Relaxed structures: La2Ti2O7

In La2Ti2O7, one Ti atom in 8 was replaced by V, Nb or Sn. All runs used one cell of 44 atoms, in which the atoms and the lattice relaxed.

V substituting for Ti in La2Ti2O7 (Fd-3m), 1 in 8, spin-polarized, relaxed in r2SCAN:
{"group": "P2/m", "cell": {"a": 7.351, "b": 7.374, "c": 10.426, "beta": 90.07}, "sites": [["La", "1b", 0, 0.5, 0], ["La", "1c", 0, 0, 0.5], ["La", "1e", 0.5, 0.5, 0], ["La", "1g", 0.5, 0, 0.5], ["La", "4o", 0.2486, 0.2496, 0.7503], ["O", "2m", 0.2494, 0, 0.9276], ["O", "2m", 0.2503, 0, 0.3227], ["O", "2m", 0.2505, 0, 0.6254], ["O", "2n", 0.244, 0.5, 0.5688], ["O", "2n", 0.2496, 0.5, 0.8745], ["O", "2n", 0.25, 0.5, 0.1779], ["O", "4o", 0.0525, 0.3029, 0.3751], ["O", "4o", 0.0531, 0.1971, 0.1251], ["O", "4o", 0.4474, 0.1971, 0.1251], ["O", "4o", 0.4489, 0.3041, 0.3751], ["Ti", "1a", 0, 0, 0], ["Ti", "1d", 0.5, 0, 0], ["Ti", "1h", 0.5, 0.5, 0.5], ["Ti", "4o", 0.2492, 0.2507, 0.2507], ["V", "1f", 0, 0.5, 0.5]]}

V substituting for Ti in La2Ti2O7 (Fd-3m), 1 in 8, spin-polarized, relaxed in PBEsol:
{"group": "P2/m", "cell": {"a": 7.317, "b": 7.325, "c": 10.355, "beta": 90.01}, "sites": [["La", "1a", 0, 0, 0], ["La", "1d", 0.5, 0, 0], ["La", "1f", 0, 0.5, 0.5], ["La", "1h", 0.5, 0.5, 0.5], ["La", "4o", 0.2492, 0.2503, 0.7504], ["O", "2m", 0.2487, 0, 0.1762], ["O", "2m", 0.2497, 0, 0.5729], ["O", "2m", 0.2501, 0, 0.8748], ["O", "2n", 0.2467, 0.5, 0.9284], ["O", "2n", 0.2498, 0.5, 0.3228], ["O", "2n", 0.2499, 0.5, 0.6251], ["O", "4o", 0.0518, 0.198, 0.3745], ["O", "4o", 0.052, 0.3041, 0.1237], ["O", "4o", 0.448, 0.1981, 0.3748], ["O", "4o", 0.449, 0.3024, 0.125], ["Ti", "1c", 0, 0, 0.5], ["Ti", "1e", 0.5, 0.5, 0], ["Ti", "1g", 0.5, 0, 0.5], ["Ti", "4o", 0.2496, 0.2506, 0.2494], ["V", "1b", 0, 0.5, 0]]}

Nb substituting for Ti in La2Ti2O7 (Fd-3m), 1 in 8, spin-polarized, relaxed in r2SCAN:
{"group": "P2/m", "cell": {"a": 7.406, "b": 7.396, "c": 10.474, "beta": 90.32}, "sites": [["La", "1a", 0, 0, 0], ["La", "1d", 0.5, 0, 0], ["La", "1f", 0, 0.5, 0.5], ["La", "1h", 0.5, 0.5, 0.5], ["La", "4o", 0.2514, 0.2473, 0.7472], ["Nb", "1e", 0.5, 0.5, 0], ["O", "2m", 0.2494, 0, 0.8748], ["O", "2m", 0.2503, 0, 0.1771], ["O", "2m", 0.2509, 0, 0.5733], ["O", "2n", 0.2488, 0.5, 0.9272], ["O", "2n", 0.2505, 0.5, 0.6252], ["O", "2n", 0.251, 0.5, 0.3224], ["O", "4o", 0.0514, 0.2009, 0.3728], ["O", "4o", 0.0533, 0.304, 0.1244], ["O", "4o", 0.4464, 0.1969, 0.3756], ["O", "4o", 0.4498, 0.3021, 0.1247], ["Ti", "1b", 0, 0.5, 0], ["Ti", "1c", 0, 0, 0.5], ["Ti", "1g", 0.5, 0, 0.5], ["Ti", "4o", 0.2416, 0.2481, 0.2549]]}

Sn substituting for Ti in La2Ti2O7 (Fd-3m), 1 in 8, relaxed in r2SCAN:
{"group": "P2/m", "cell": {"a": 7.396, "b": 7.404, "c": 10.466, "beta": 90.07}, "sites": [["La", "1a", 0, 0, 0], ["La", "1d", 0.5, 0, 0], ["La", "1f", 0, 0.5, 0.5], ["La", "1h", 0.5, 0.5, 0.5], ["La", "4o", 0.2529, 0.2475, 0.747], ["O", "2m", 0.2508, 0, 0.8748], ["O", "2m", 0.2509, 0, 0.5719], ["O", "2m", 0.2534, 0, 0.1803], ["O", "2n", 0.2502, 0.5, 0.3219], ["O", "2n", 0.2504, 0.5, 0.6246], ["O", "2n", 0.2569, 0.5, 0.9213], ["O", "4o", 0.0494, 0.2933, 0.1291], ["O", "4o", 0.0533, 0.1965, 0.3763], ["O", "4o", 0.443, 0.3035, 0.1246], ["O", "4o", 0.447, 0.1968, 0.3758], ["Sn", "1b", 0, 0.5, 0], ["Ti", "1c", 0, 0, 0.5], ["Ti", "1e", 0.5, 0.5, 0], ["Ti", "1g", 0.5, 0, 0.5], ["Ti", "4o", 0.2504, 0.2488, 0.2511]]}

Sn substituting for Ti in La2Ti2O7 (Fd-3m), 1 in 8, relaxed in PBEsol:
{"group": "P2/m", "cell": {"a": 7.354, "b": 7.363, "c": 10.408, "beta": 90.07}, "sites": [["La", "1a", 0, 0, 0], ["La", "1d", 0.5, 0, 0], ["La", "1f", 0, 0.5, 0.5], ["La", "1h", 0.5, 0.5, 0.5], ["La", "4o", 0.253, 0.2473, 0.7467], ["O", "2m", 0.2509, 0, 0.8747], ["O", "2m", 0.2509, 0, 0.5726], ["O", "2m", 0.254, 0, 0.1797], ["O", "2n", 0.2504, 0.5, 0.3228], ["O", "2n", 0.2504, 0.5, 0.6246], ["O", "2n", 0.2576, 0.5, 0.9193], ["O", "4o", 0.0478, 0.2912, 0.1296], ["O", "4o", 0.0525, 0.1974, 0.3764], ["O", "4o", 0.4433, 0.3029, 0.1245], ["O", "4o", 0.4479, 0.1976, 0.3759], ["Sn", "1b", 0, 0.5, 0], ["Ti", "1c", 0, 0, 0.5], ["Ti", "1e", 0.5, 0.5, 0], ["Ti", "1g", 0.5, 0, 0.5], ["Ti", "4o", 0.2506, 0.2487, 0.2513]]}
